Relaxed structures: Sr2Pb2O3S

Biaxial strain was applied to Sr2Pb2O3S in the (001) plane. Positive strain is tensile. Indices refer to the conventional cell of the ordered crystal (Fmm2). The atoms and the rest of the lattice relaxed, so that the only stress is the imposed one.

Sr2Pb2O3S (Fmm2), -1.6% biaxial strain in the (001) plane, relaxed in rev-vdW-DF2 (VASP):
{"group": "Fmm2", "cell": {"a": 7.565, "b": 10.334, "c": 8.626}, "sites": [["O", "4a", 0, 0, 0.5479], ["O", "8b", 0.25, 0.25, 0.4375], ["Pb", "8c", 0, 0.2264, 0.6013], ["S", "4a", 0, 0, 0.1222], ["Sr", "8d", 0.2481, 0, 0.3761]]}

Sr2Pb2O3S (Fmm2), -0.8% biaxial strain in the (001) plane, relaxed in rev-vdW-DF2 (VASP):
{"group": "Fmm2", "cell": {"a": 7.626, "b": 10.418, "c": 8.5}, "sites": [["O", "4a", 0, 0, 0.5546], ["O", "8b", 0.25, 0.25, 0.4348], ["Pb", "8c", 0, 0.2274, 0.6006], ["S", "4a", 0, 0, 0.1216], ["Sr", "8d", 0.247, 0, 0.3765]]}

Sr2Pb2O3S (Fmm2), +0.8% biaxial strain in the (001) plane, relaxed in rev-vdW-DF2 (VASP):
{"group": "Fmm2", "cell": {"a": 7.749, "b": 10.586, "c": 8.294}, "sites": [["O", "4a", 0, 0, 0.5658], ["O", "8b", 0.25, 0.25, 0.4303], ["Pb", "8c", 0, 0.2289, 0.5989], ["S", "4a", 0, 0, 0.1209], ["Sr", "8d", 0.2455, 0, 0.3774]]}

Sr2Pb2O3S (Fmm2), +1.6% biaxial strain in the (001) plane, relaxed in rev-vdW-DF2 (VASP):
{"group": "Fmm2", "cell": {"a": 7.811, "b": 10.67, "c": 8.207}, "sites": [["O", "4a", 0, 0, 0.4297], ["O", "8b", 0.25, 0.25, 0.0713], ["Pb", "8c", 0, 0.2294, 0.4021], ["S", "4a", 0, 0, 0.8792], ["Sr", "8d", 0.245, 0, 0.6221]]}

Sr2Pb2O3S (Fmm2), +1.6% biaxial strain in the (001) plane, other dimensions held, relaxed in rev-vdW-DF2 (VASP):
{"group": "Fmm2", "cell": {"a": 7.811, "b": 10.67, "c": 8.392}, "sites": [["O", "4a", 0, 0, 0.4377], ["O", "8b", 0.25, 0.25, 0.068], ["Pb", "8c", 0, 0.2289, 0.4039], ["S", "4a", 0, 0, 0.8781], ["Sr", "8d", 0.2443, 0, 0.6202]]}
